Relaxed structures: Na2HPO4

A uniaxial stress strained Na2HPO4 along [010]. Positive strain is tensile. Indices refer to the conventional cell of the ordered crystal (P21). The atoms and the rest of the lattice relaxed, so that the only stress is the imposed one.

Na2HPO4 (P21), relaxed in PBEsol (VASP):
{"group": "P2_1", "cell": {"a": 5.447, "b": 6.823, "c": 5.494, "beta": 116.46}, "sites": [["H", "2a", 0.0208, 0.0127, 0.519], ["Na", "2a", 0.0015, 0.5019, 0.9956], ["Na", "2a", 0.3895, 0.7513, 0.7777], ["O", "2a", 0.2037, 0.4392, 0.6926], ["O", "2a", 0.2057, 0.0685, 0.6926], ["O", "2a", 0.2409, 0.254, 0.3102], ["O", "2a", 0.3588, 0.7528, 0.2025], ["P", "2a", 0.3331, 0.2585, 0.6169]]}

Na2HPO4 (P21), -1% uniaxial strain along [010], relaxed in r2SCAN (VASP):
{"group": "P2_1", "cell": {"a": 5.403, "b": 6.747, "c": 5.447, "beta": 116.13}, "sites": [["H", "2a", 0.0337, 0.0182, 0.5326], ["Na", "2a", 0.0013, 0.4995, 0.9917], ["Na", "2a", 0.3938, 0.7513, 0.7867], ["O", "2a", 0.212, 0.0672, 0.6959], ["O", "2a", 0.215, 0.439, 0.7007], ["O", "2a", 0.2387, 0.254, 0.3091], ["O", "2a", 0.3534, 0.7491, 0.2115], ["P", "2a", 0.3383, 0.2605, 0.6164]]}

Na2HPO4 (P21), -1% uniaxial strain along [010], relaxed in PBEsol (VASP):
{"group": "P2_1", "cell": {"a": 5.476, "b": 6.755, "c": 5.506, "beta": 116.46}, "sites": [["H", "2a", 0.0214, 0.0128, 0.5197], ["Na", "2a", 0.0016, 0.5016, 0.995], ["Na", "2a", 0.3949, 0.7515, 0.7815], ["O", "2a", 0.2047, 0.4407, 0.6929], ["O", "2a", 0.206, 0.067, 0.6923], ["O", "2a", 0.2412, 0.2541, 0.3104], ["O", "2a", 0.3603, 0.7525, 0.2035], ["P", "2a", 0.3332, 0.2587, 0.6165]]}

Na2HPO4 (P21), -0.5% uniaxial strain along [010], relaxed in r2SCAN (VASP):
{"group": "P2_1", "cell": {"a": 5.389, "b": 6.781, "c": 5.441, "beta": 116.1}, "sites": [["H", "2a", 0.0347, 0.0182, 0.5329], ["Na", "2a", 0.0013, 0.5003, 0.9922], ["Na", "2a", 0.391, 0.7501, 0.7841], ["O", "2a", 0.2126, 0.0676, 0.6963], ["O", "2a", 0.2141, 0.4381, 0.7006], ["O", "2a", 0.2385, 0.2541, 0.309], ["O", "2a", 0.3527, 0.7498, 0.2112], ["P", "2a", 0.3382, 0.2606, 0.6166]]}

Na2HPO4 (P21), -0.5% uniaxial strain along [010], relaxed in PBEsol (VASP):
{"group": "P2_1", "cell": {"a": 5.463, "b": 6.789, "c": 5.5, "beta": 116.48}, "sites": [["H", "2a", 0.0218, 0.0131, 0.52], ["Na", "2a", 0.0017, 0.5016, 0.995], ["Na", "2a", 0.3925, 0.7514, 0.7799], ["O", "2a", 0.2047, 0.44, 0.6929], ["O", "2a", 0.2061, 0.0677, 0.6926], ["O", "2a", 0.2411, 0.2539, 0.3103], ["O", "2a", 0.3593, 0.7524, 0.2031], ["P", "2a", 0.3334, 0.2587, 0.6167]]}

Na2HPO4 (P21), +0.5% uniaxial strain along [010], relaxed in r2SCAN (VASP):
{"group": "P2_1", "cell": {"a": 5.358, "b": 6.849, "c": 5.426, "beta": 116.04}, "sites": [["H", "2a", 0.0353, 0.0184, 0.533], ["Na", "2a", 0.0004, 0.5004, 0.9921], ["Na", "2a", 0.3835, 0.7495, 0.7785], ["O", "2a", 0.2127, 0.069, 0.697], ["O", "2a", 0.2128, 0.4366, 0.7003], ["O", "2a", 0.2385, 0.254, 0.3088], ["O", "2a", 0.3511, 0.7503, 0.2101], ["P", "2a", 0.3382, 0.2606, 0.6172]]}

Na2HPO4 (P21), +0.5% uniaxial strain along [010], relaxed in PBEsol (VASP):
{"group": "P2_1", "cell": {"a": 5.432, "b": 6.857, "c": 5.489, "beta": 116.45}, "sites": [["H", "2a", 0.0209, 0.0128, 0.5192], ["Na", "2a", 0.0015, 0.5018, 0.9957], ["Na", "2a", 0.3869, 0.7512, 0.7758], ["O", "2a", 0.2034, 0.4385, 0.6926], ["O", "2a", 0.2055, 0.0692, 0.6929], ["O", "2a", 0.2409, 0.2539, 0.3102], ["O", "2a", 0.3581, 0.7528, 0.2019], ["P", "2a", 0.333, 0.2585, 0.6172]]}

Na2HPO4 (P21), +1% uniaxial strain along [010], relaxed in r2SCAN (VASP):
{"group": "P2_1", "cell": {"a": 5.348, "b": 6.883, "c": 5.421, "beta": 116.05}, "sites": [["H", "2a", 0.0355, 0.0192, 0.534], ["Na", "2a", 0.001, 0.4992, 0.9919], ["Na", "2a", 0.3819, 0.7495, 0.777], ["O", "2a", 0.2127, 0.0701, 0.6979], ["O", "2a", 0.2129, 0.4363, 0.6999], ["O", "2a", 0.238, 0.2535, 0.3086], ["O", "2a", 0.3504, 0.7503, 0.21], ["P", "2a", 0.3382, 0.2607, 0.6174]]}

Na2HPO4 (P21), +1% uniaxial strain along [010], relaxed in PBEsol (VASP):
{"group": "P2_1", "cell": {"a": 5.417, "b": 6.891, "c": 5.484, "beta": 116.44}, "sites": [["H", "2a", 0.0218, 0.0133, 0.52], ["Na", "2a", 0.0016, 0.5017, 0.9956], ["Na", "2a", 0.3843, 0.751, 0.774], ["O", "2a", 0.2031, 0.4377, 0.6927], ["O", "2a", 0.2054, 0.07, 0.6933], ["O", "2a", 0.2408, 0.2537, 0.3102], ["O", "2a", 0.3572, 0.7528, 0.2015], ["P", "2a", 0.3331, 0.2586, 0.6175]]}

Na2HPO4 (P21), +1% uniaxial strain along [010], other dimensions held, relaxed in r2SCAN (VASP):
{"group": "P2_1", "cell": {"a": 5.37, "b": 6.883, "c": 5.433, "beta": 116.04}, "sites": [["H", "2a", 0.036, 0.0193, 0.5342], ["Na", "2a", 0.0008, 0.499, 0.9918], ["Na", "2a", 0.3821, 0.7492, 0.7767], ["O", "2a", 0.212, 0.4363, 0.6992], ["O", "2a", 0.2125, 0.0701, 0.6975], ["O", "2a", 0.239, 0.2535, 0.3094], ["O", "2a", 0.3522, 0.7506, 0.2093], ["P", "2a", 0.3378, 0.2608, 0.6175]]}

Na2HPO4 (P21), +1% uniaxial strain along [010], other dimensions held, relaxed in PBEsol (VASP):
{"group": "P2_1", "cell": {"a": 5.446, "b": 6.891, "c": 5.493, "beta": 116.44}, "sites": [["H", "2a", 0.0222, 0.0134, 0.5203], ["Na", "2a", 0.0017, 0.5016, 0.9954], ["Na", "2a", 0.3857, 0.7508, 0.7741], ["O", "2a", 0.2026, 0.4378, 0.6921], ["O", "2a", 0.2052, 0.0699, 0.6928], ["O", "2a", 0.2411, 0.2537, 0.3105], ["O", "2a", 0.3594, 0.7529, 0.2015], ["P", "2a", 0.3324, 0.2587, 0.6173]]}
